Crystal record: Ir3In (Pm-3m)

The starting structure is that of Pt3Ga (I4/mcm), with Ga replaced by In and Pt replaced by Ir.

r2SCAN: meta-GGA DFT (VASP), gave the structure
PBEsol: plane-wave DFT (GPAW), relaxed for itself
MACE-MPA-0: machine-learned potential, relaxed for itself
AM05: plane-wave DFT (VASP), relaxed for itself

Computing times, on virtual CPUs of a shared Intel Xeon server
Method | k-points | One run
r2SCAN (VASP) | 9×9×9 | not given
r2SCAN (GPAW) | 9×9×9 | 96 s on 2 CPUs
PBEsol (GPAW) | 9×9×9 | 36 s on 2 CPUs
AM05 (VASP) | 9×9×9 | not given
MS2 (GPAW) | 9×9×9 | 1.7 min on 2 CPUs
MACE-MPA-0 | n/a | under 1 s on 1 CPU
One run is the wall time to compute the 4-atom cell from scratch, at fixed geometry with those k-points, plus any analysis of its bands, orbitals and charges, which differs between methods.

The Fermi velocity is from interpolated bands, which at times puts it 10 to 20% too low. The density of states is a broadened average over interpolated bands, and can be 20% or more from the value at the Fermi level itself.

The crystal is cubic (Pm-3m). Its primitive cell in POSCAR format:
Ir3In
1.0
2.8009 -2.8009 0
2.8009 2.8009 0
0 0 3.961
In Ir
1 3
Direct
0.5 0.5 0.5
0 0.5 0
0.5 0 0
0 0 0.5

Property | r2SCAN | PBEsol | MACE-MPA-0 | AM05
Formation energy (eV/atom) | 0.085 | 0.150 | 0.120 | 0.154
Volume per atom (Å³) | 15.54 | 15.21 | 15.79 | 15.18
Bulk modulus (GPa) | n/a | 280 | 248 | 283
Density of states at E_F (states/eV per atom) | 0.98 | 1.02 | n/a | 1.02
Shear modulus (GPa) | n/a | 97 | 99 | 99
Debye temperature from elasticity (K) | n/a | 305 | 310 | 308
Highest phonon at Γ (cm⁻¹) | 202 | 206 | 175 | 207
Mean Fermi velocity (10⁵ m/s) | 3.3 | 3.3 | n/a | 3.3

It has no band gap in r2SCAN, and the states at the Fermi level are mainly Ir d. With 12×12×12 k-points in place of 9×9×9, r2SCAN gives a mean Fermi velocity of 3.7 × 10⁵ m/s.

At 0 K, r2SCAN finds no imaginary vibration at the zone centre, though MACE-MPA-0 finds a vibration that is very soft or unstable. In r2SCAN it is unstable against its elements.